Relaxed structures: GaN

Biaxial strain was applied to GaN in the (0001) plane. Positive strain is tensile. The atoms and the rest of the lattice relaxed, so that the only stress is the imposed one.

GaN (P63mc), +0.75% biaxial strain in the (0001) plane, relaxed in PBEsol (VASP):
{"group": "P6_3mc", "cell": {"a": 3.205, "c": 5.165}, "sites": [["Ga", "2b", "1/3", "2/3", 0.5017], ["N", "2b", "1/3", "2/3", 0.1233]]}

GaN (P63mc), +1.5% biaxial strain in the (0001) plane, relaxed in PBEsol (VASP):
{"group": "P6_3mc", "cell": {"a": 3.229, "c": 5.147}, "sites": [["Ga", "2b", "1/3", "2/3", 0.5026], ["N", "2b", "1/3", "2/3", 0.1224]]}

GaN (P63mc), +1.5% biaxial strain in the (0001) plane, other dimensions held, relaxed in PBEsol (VASP):
{"group": "P6_3mc", "cell": {"a": 3.229, "c": 5.184}, "sites": [["Ga", "2b", "1/3", "2/3", 0.502], ["N", "2b", "1/3", "2/3", 0.123]]}
